Relaxed structures: CaCo2Ge2

In CaCo2Ge2, every Ca atom was replaced by Ba, La or Gd. Each began in the structure of CaCo2Ge2, and the atoms and the lattice relaxed within its symmetry.

CaCo2Ge2 (I4/mmm), relaxed in LDA+U (VASP):
{"group": "I4/mmm", "cell": {"a": 3.878, "c": 10.149}, "sites": [["Ca", "2a", 0, 0, 0], ["Co", "4d", 0, 0.5, 0.25], ["Ge", "4e", 0, 0, 0.3693]]}

CaCo2Ge2 (I4/mmm), relaxed in SOGGA (VASP):
{"group": "I4/mmm", "cell": {"a": 3.903, "c": 10.178}, "sites": [["Ca", "2a", 0, 0, 0], ["Co", "4d", 0, 0.5, 0.25], ["Ge", "4e", 0, 0, 0.3696]]}

CaCo2Ge2 (I4/mmm), relaxed in rev-vdW-DF2 (CP2K):
{"group": "I4/mmm", "cell": {"a": 3.965, "c": 10.376}, "sites": [["Ca", "2a", 0, 0, 0], ["Co", "4d", 0, 0.5, 0.25], ["Ge", "4e", 0, 0, 0.3682]]}

BaCo2Ge2 (I4/mmm), relaxed in LDA+U (VASP):
{"group": "I4/mmm", "cell": {"a": 3.928, "c": 11.901}, "sites": [["Ba", "2a", 0, 0, 0], ["Co", "4d", 0, 0.5, 0.25], ["Ge", "4e", 0, 0, 0.3478]]}

BaCo2Ge2 (I4/mmm), relaxed in SOGGA (VASP):
{"group": "I4/mmm", "cell": {"a": 3.956, "c": 11.823}, "sites": [["Ba", "2a", 0, 0, 0], ["Co", "4d", 0, 0.5, 0.25], ["Ge", "4e", 0, 0, 0.3488]]}

LaCo2Ge2 (I4/mmm), relaxed in LDA+U (VASP):
{"group": "I4/mmm", "cell": {"a": 3.981, "c": 10.252}, "sites": [["Co", "4d", 0, 0.5, 0.25], ["Ge", "4e", 0, 0, 0.3641], ["La", "2a", 0, 0, 0]]}

LaCo2Ge2 (I4/mmm), relaxed in SOGGA (VASP):
{"group": "I4/mmm", "cell": {"a": 3.997, "c": 10.236}, "sites": [["Co", "4d", 0, 0.5, 0.25], ["Ge", "4e", 0, 0, 0.3657], ["La", "2a", 0, 0, 0]]}

LaCo2Ge2 (I4/mmm), relaxed in rev-vdW-DF2 (CP2K):
{"group": "I4/mmm", "cell": {"a": 4.059, "c": 10.484}, "sites": [["Co", "4d", 0, 0.5, 0.25], ["Ge", "4e", 0, 0, 0.3636], ["La", "2a", 0, 0, 0]]}

GdCo2Ge2 (I4/mmm), spin-polarized, not the ground state, relaxed in LDA+U (VASP):
{"group": "I4/mmm", "cell": {"a": 3.894, "c": 10.01}, "sites": [["Co", "4d", 0, 0.5, 0.25], ["Gd", "2a", 0, 0, 0], ["Ge", "4e", 0, 0, 0.3709]]}

GdCo2Ge2 (I4/mmm), spin-polarized, not the ground state, relaxed in SOGGA (VASP):
{"group": "I4/mmm", "cell": {"a": 3.906, "c": 10.018}, "sites": [["Co", "4d", 0, 0.5, 0.25], ["Gd", "2a", 0, 0, 0], ["Ge", "4e", 0, 0, 0.3719]]}

GdCo2Ge2 (I4/mmm), spin-polarized, not the ground state, relaxed in r2SCAN (our DFT code):
{"group": "I4/mmm", "cell": {"a": 3.95, "c": 10.093}, "sites": [["Co", "4d", 0, 0.5, 0.25], ["Gd", "2a", 0, 0, 0], ["Ge", "4e", 0, 0, 0.3702]]}

BaCo2Ge2 (I4/mmm), held on the lattice of CaCo2Ge2, relaxed in PBEsol (our DFT code):
{"group": "I4/mmm", "cell": {"a": 3.912, "c": 10.214}, "sites": [["Ba", "2a", 0, 0, 0], ["Co", "4d", 0, 0.5, 0.25], ["Ge", "4e", 0, 0, 0.3614]]}

BaCo2Ge2 (I4/mmm), held on the lattice of CaCo2Ge2, relaxed in LDA+U (VASP):
{"group": "I4/mmm", "cell": {"a": 3.878, "c": 10.148}, "sites": [["Ba", "2a", 0, 0, 0], ["Co", "4d", 0, 0.5, 0.25], ["Ge", "4e", 0, 0, 0.3613]]}

BaCo2Ge2 (I4/mmm), held on the lattice of CaCo2Ge2, relaxed in SOGGA (VASP):
{"group": "I4/mmm", "cell": {"a": 3.903, "c": 10.179}, "sites": [["Ba", "2a", 0, 0, 0], ["Co", "4d", 0, 0.5, 0.25], ["Ge", "4e", 0, 0, 0.3621]]}

BaCo2Ge2 (I4/mmm), held on the lattice of CaCo2Ge2, relaxed in r2SCAN (our DFT code):
{"group": "I4/mmm", "cell": {"a": 3.935, "c": 10.289}, "sites": [["Ba", "2a", 0, 0, 0], ["Co", "4d", 0, 0.5, 0.25], ["Ge", "4e", 0, 0, 0.3587]]}

BaCo2Ge2 (I4/mmm), held on the lattice of CaCo2Ge2, relaxed in HSE06 (our DFT code):
{"group": "I4/mmm", "cell": {"a": 3.959, "c": 10.119}, "sites": [["Ba", "2a", 0, 0, 0], ["Co", "4d", 0, 0.5, 0.25], ["Ge", "4e", 0, 0, 0.3582]]}
